Relaxed structures: Mg2SSe

Films of Mg2SSe with (11-20) faces were cut to different thicknesses. Each has the bulk's composition, and bare surfaces. Indices refer to the conventional cell of the ordered crystal (R3m). On the cubic axes of the simpler crystal in which S and Se aren't told apart, (11-20) is of the type {110}. The in-plane lattice was held at the bulk's, and all atoms relaxed.

The (11-20) surface of Mg2SSe (R3m), 4.1 Å film, relaxed in PBE (VASP):
8
Lattice="7.1615 -0.0001 0 -2.3793 6.7424 0 0 0 15.0638" pbc="T T F"
Se -0.975 5.746 6.253
S 3.79 2.388 6.485
Mg 3.384 0.178 7.258
Mg 5.751 3.486 7.256
Mg 6.94 0.115 7.808
Mg 2.194 3.55 7.805
S 2.601 5.759 8.579
Se 0.215 2.375 8.81

The (11-20) surface of Mg2SSe (R3m), 6.2 Å film, relaxed in PBE (VASP):
12
Lattice="7.1615 -0.0001 0 -2.3793 6.7424 0 0 0 17.1277" pbc="T T F"
Se -1.185 5.909 6.311
S 3.64 2.481 6.492
Mg 5.781 3.46 6.791
Mg 3.449 0.135 6.867
Se 0.145 2.446 8.564
Mg 2.598 3.31 8.564
S 2.491 5.817 8.564
Mg -2.296 6.596 8.564
Mg 3.449 0.135 10.26
Mg 5.781 3.46 10.337
S 3.64 2.481 10.636
Se -1.185 5.909 10.816

The (11-20) surface of Mg2SSe (R3m), 8.3 Å film, relaxed in PBE (VASP):
16
Lattice="7.1615 -0.0001 0 -2.3793 6.7424 0 0 0 19.1915" pbc="T T F"
Se -1.184 5.906 6.23
S 3.642 2.48 6.514
Mg 5.752 3.502 6.898
Mg 3.379 0.157 6.99
Mg 4.8 6.646 8.383
Mg 2.551 3.343 8.494
S 2.472 5.833 8.607
Se 0.107 2.472 8.653
Se -1.083 5.843 10.538
S 3.662 2.462 10.584
Mg 1.361 6.715 10.698
Mg 5.99 3.275 10.808
Mg 2.19 3.528 12.202
Mg 6.942 0.131 12.294
S 2.452 5.851 12.678
Se 0.006 2.535 12.962
